Relaxed structures: Al2Cu

The amount of Pt in Al2Cu was varied, by putting it in place of one Cu atom in cells of 24 and 12 atoms. In each cell the atoms and the lattice relaxed.

Al2Cu (I4/mcm), relaxed in SCAN (VASP):
{"group": "I4/mcm", "cell": {"a": 5.927, "c": 4.862}, "sites": [["Al", "8h", 0.1605, 0.3395, 0], ["Cu", "4a", 0, 0, 0.25]]}

Al2Cu (I4/mcm), relaxed in optB88-vdW (SIESTA):
{"group": "I4/mcm", "cell": {"a": 6.103, "c": 4.92}, "sites": [["Al", "8h", 0.1581, 0.3419, 0.5], ["Cu", "4a", 0, 0, 0.25]]}

Pt substituting for Cu in Al2Cu (I4/mcm), 12.5% Pt, relaxed in r2SCAN (VASP):
{"group": "I422", "cell": {"a": 8.506, "c": 9.69}, "sites": [["Al", "16k", 0.0907, 0.2517, 0.8734], ["Al", "16k", 0.0913, 0.2519, 0.3761], ["Cu", "2b", 0, 0, 0.5], ["Cu", "4c", 0, 0.5, 0], ["Cu", "4d", 0, 0.5, 0.25], ["Cu", "4e", 0, 0, 0.2589], ["Pt", "2a", 0, 0, 0]]}

Pt substituting for Cu in Al2Cu (I4/mcm), 12.5% Pt, relaxed in PBEsol (VASP):
{"group": "I422", "cell": {"a": 8.517, "c": 9.719}, "sites": [["Al", "16k", 0.0908, 0.2515, 0.8735], ["Al", "16k", 0.0918, 0.252, 0.376], ["Cu", "2b", 0, 0, 0.5], ["Cu", "4c", 0, 0.5, 0], ["Cu", "4d", 0, 0.5, 0.25], ["Cu", "4e", 0, 0, 0.2588], ["Pt", "2a", 0, 0, 0]]}

Pt substituting for Cu in Al2Cu (I4/mcm), 12.5% Pt, relaxed in LDA (GPAW):
{"group": "I422", "cell": {"a": 8.439, "c": 9.637}, "sites": [["Al", "16k", 0.091, 0.252, 0.8731], ["Al", "16k", 0.0914, 0.252, 0.376], ["Cu", "2b", 0, 0, 0.5], ["Cu", "4c", 0, 0.5, 0], ["Cu", "4d", 0, 0.5, 0.25], ["Cu", "4e", 0, 0, 0.2589], ["Pt", "2a", 0, 0, 0]]}

Pt substituting for Cu in Al2Cu (I4/mcm), 12.5% Pt, relaxed in optB88-vdW (SIESTA):
{"group": "I422", "cell": {"a": 8.664, "c": 9.905}, "sites": [["Al", "16k", 0.0921, 0.2511, 0.8733], ["Al", "16k", 0.0934, 0.2521, 0.376], ["Cu", "2b", 0, 0, 0.5], ["Cu", "4c", 0, 0.5, 0], ["Cu", "4d", 0, 0.5, 0.25], ["Cu", "4e", 0, 0, 0.2594], ["Pt", "2a", 0, 0, 0]]}

Pt substituting for Cu in Al2Cu (I4/mcm), 25% Pt, relaxed in r2SCAN (VASP):
{"group": "P422", "cell": {"a": 6.039, "c": 4.871}, "sites": [["Al", "8p", 0.1623, 0.3455, 0.7502], ["Cu", "1a", 0, 0, 0], ["Cu", "1c", 0.5, 0.5, 0], ["Cu", "1d", 0.5, 0.5, 0.5], ["Pt", "1b", 0, 0, 0.5]]}

Pt substituting for Cu in Al2Cu (I4/mcm), 25% Pt, relaxed in PBEsol (VASP):
{"group": "P422", "cell": {"a": 6.032, "c": 4.909}, "sites": [["Al", "8p", 0.1615, 0.3452, 0.75], ["Cu", "1a", 0, 0, 0], ["Cu", "1c", 0.5, 0.5, 0], ["Cu", "1d", 0.5, 0.5, 0.5], ["Pt", "1b", 0, 0, 0.5]]}

Pt substituting for Cu in Al2Cu (I4/mcm), 25% Pt, relaxed in LDA (GPAW):
{"group": "P422", "cell": {"a": 5.983, "c": 4.864}, "sites": [["Al", "8p", 0.1621, 0.3456, 0.7506], ["Cu", "1a", 0, 0, 0], ["Cu", "1c", 0.5, 0.5, 0], ["Cu", "1d", 0.5, 0.5, 0.5], ["Pt", "1b", 0, 0, 0.5]]}

Pt substituting for Cu in Al2Cu (I4/mcm), 25% Pt, relaxed in SCAN (VASP):
{"group": "P422", "cell": {"a": 5.964, "c": 4.919}, "sites": [["Al", "8p", 0.1617, 0.3429, 0.7493], ["Cu", "1a", 0, 0, 0], ["Cu", "1c", 0.5, 0.5, 0], ["Cu", "1d", 0.5, 0.5, 0.5], ["Pt", "1b", 0, 0, 0.5]]}

Pt substituting for Cu in Al2Cu (I4/mcm), 25% Pt, relaxed in optB88-vdW (SIESTA):
{"group": "P422", "cell": {"a": 6.132, "c": 5.017}, "sites": [["Al", "8p", 0.1594, 0.3465, 0.7498], ["Cu", "1a", 0, 0, 0], ["Cu", "1c", 0.5, 0.5, 0], ["Cu", "1d", 0.5, 0.5, 0.5], ["Pt", "1b", 0, 0, 0.5]]}
